Relaxed structures: LaFe4Sb12

Biaxial strain was applied to LaFe4Sb12 in the (111) plane. Positive strain is tensile. Indices refer to the conventional cell of the ordered crystal (Im-3). The atoms and the rest of the lattice relaxed, so that the only stress is the imposed one.

LaFe4Sb12 (Im-3), spin-polarized, relaxed in PBEsol (Quantum ESPRESSO):
{"group": "Im-3", "cell": {"a": 9.06}, "sites": [["Fe", "8c", 0.25, 0.25, 0.25], ["La", "2a", 0, 0, 0], ["Sb", "24g", 0, 0.1634, 0.3353]]}

LaFe4Sb12 (Im-3), +0.75% biaxial strain in the (111) plane, spin-polarized, relaxed in PBEsol (Quantum ESPRESSO):
{"group": "R-3", "cell": {"a": 12.909, "c": 7.8}, "sites": [["Fe", "3b", 0, 0, 0.5], ["Fe", "9d", 0, 0.5, 0.5], ["La", "3a", 0, 0, 0], ["Sb", "18f", 0.0024, 0.1689, 0.3326], ["Sb", "18f", 0.056, 0.6099, 0.7821]]}

LaFe4Sb12 (Im-3), +1.5% biaxial strain in the (111) plane, spin-polarized, relaxed in PBEsol (Quantum ESPRESSO):
{"group": "R-3", "cell": {"a": 13.005, "c": 7.755}, "sites": [["Fe", "3b", 0, 0, 0.5], ["Fe", "9d", 0, 0.5, 0.5], ["La", "3a", 0, 0, 0], ["Sb", "18f", 0.0019, 0.1687, 0.3328], ["Sb", "18f", 0.0562, 0.7795, 0.1163]]}

LaFe4Sb12 (Im-3), +2.25% biaxial strain in the (111) plane, spin-polarized, relaxed in PBEsol (Quantum ESPRESSO):
{"group": "R-3", "cell": {"a": 13.102, "c": 7.71}, "sites": [["Fe", "3b", 0, 0, 0.5], ["Fe", "9d", 0, 0.5, 0.5], ["La", "3a", 0, 0, 0], ["Sb", "18f", 0.0015, 0.1685, 0.3329], ["Sb", "18f", 0.0557, 0.7796, 0.1172]]}

LaFe4Sb12 (Im-3), +2.25% biaxial strain in the (111) plane, other dimensions held, spin-polarized, relaxed in PBEsol (Quantum ESPRESSO):
{"group": "R-3", "cell": {"a": 13.102, "c": 7.846}, "sites": [["Fe", "3b", 0, 0, 0.5], ["Fe", "9d", 0, 0.5, 0.5], ["La", "3a", 0, 0, 0], ["Sb", "18f", 0.0019, 0.1684, 0.3324], ["Sb", "18f", 0.0562, 0.7796, 0.1155]]}
